Relaxed structures: Ag2PbO2

Biaxial strain was applied to Ag2PbO2 in the (001) plane. Positive strain is tensile. The atoms and the rest of the lattice relaxed, so that the only stress is the imposed one.

Ag2PbO2 (C2/c), relaxed in r2SCAN (VASP):
{"group": "C2/c", "cell": {"a": 8.671, "b": 8.898, "c": 6.089, "beta": 131.18}, "sites": [["Ag", "4b", 0, 0.5, 0], ["Ag", "4d", 0.25, 0.25, 0.5], ["O", "8f", 0.1918, 0.0554, 0.262], ["Pb", "4e", 0, 0.1194, 0.75]]}

Ag2PbO2 (C2/c), -1.5% biaxial strain in the (001) plane, relaxed in r2SCAN (VASP):
{"group": "C2/c", "cell": {"a": 8.543, "b": 8.767, "c": 6.071, "beta": 129.94}, "sites": [["Ag", "4b", 0, 0.5, 0], ["Ag", "4c", 0.25, 0.25, 0], ["O", "8f", 0.1909, 0.0559, 0.7554], ["Pb", "4e", 0, 0.1219, 0.25]]}

Ag2PbO2 (C2/c), -3% biaxial strain in the (001) plane, relaxed in r2SCAN (VASP):
{"group": "C2/c", "cell": {"a": 8.414, "b": 8.634, "c": 6.059, "beta": 128.69}, "sites": [["Ag", "4b", 0, 0.5, 0], ["Ag", "4c", 0.25, 0.25, 0], ["O", "8f", 0.1902, 0.0565, 0.7489], ["Pb", "4e", 0, 0.1243, 0.25]]}

Ag2PbO2 (C2/c), -3% biaxial strain in the (001) plane, relaxed in PBE (VASP):
{"group": "C2/c", "cell": {"a": 8.534, "b": 8.856, "c": 6.19, "beta": 129.39}, "sites": [["Ag", "4b", 0, 0.5, 0], ["Ag", "4c", 0.25, 0.25, 0], ["O", "8f", 0.1922, 0.0599, 0.7532], ["Pb", "4e", 0, 0.119, 0.25]]}

Ag2PbO2 (C2/c), -4.5% biaxial strain in the (001) plane, relaxed in r2SCAN (VASP):
{"group": "C2/c", "cell": {"a": 8.285, "b": 8.5, "c": 6.053, "beta": 127.44}, "sites": [["Ag", "4b", 0, 0.5, 0], ["Ag", "4d", 0.25, 0.25, 0.5], ["O", "8f", 0.1899, 0.0573, 0.2428], ["Pb", "4e", 0, 0.1266, 0.75]]}

Ag2PbO2 (C2/c), -4.5% biaxial strain in the (001) plane, relaxed in PBE (VASP):
{"group": "C2/c", "cell": {"a": 8.403, "b": 8.719, "c": 6.175, "beta": 128.15}, "sites": [["Ag", "4b", 0, 0.5, 0], ["Ag", "4c", 0.25, 0.25, 0], ["O", "8f", 0.1917, 0.0606, 0.7473], ["Pb", "4e", 0, 0.1216, 0.25]]}

Ag2PbO2 (C2/c), -4.5% biaxial strain in the (001) plane, other dimensions held, relaxed in r2SCAN (VASP):
{"group": "C2/c", "cell": {"a": 8.281, "b": 8.5, "c": 5.969, "beta": 129.85}, "sites": [["Ag", "4b", 0, 0.5, 0], ["Ag", "4c", 0.25, 0.25, 0], ["O", "8f", 0.1853, 0.0545, 0.7451], ["Pb", "4e", 0, 0.1327, 0.25]]}

Ag2PbO2 (C2/c), -4.5% biaxial strain in the (001) plane, other dimensions held, relaxed in PBE (VASP):
{"group": "C2/c", "cell": {"a": 8.402, "b": 8.719, "c": 6.114, "beta": 130.51}, "sites": [["Ag", "4b", 0, 0.5, 0], ["Ag", "4d", 0.25, 0.25, 0.5], ["O", "8f", 0.1867, 0.0581, 0.2487], ["Pb", "4e", 0, 0.1275, 0.75]]}
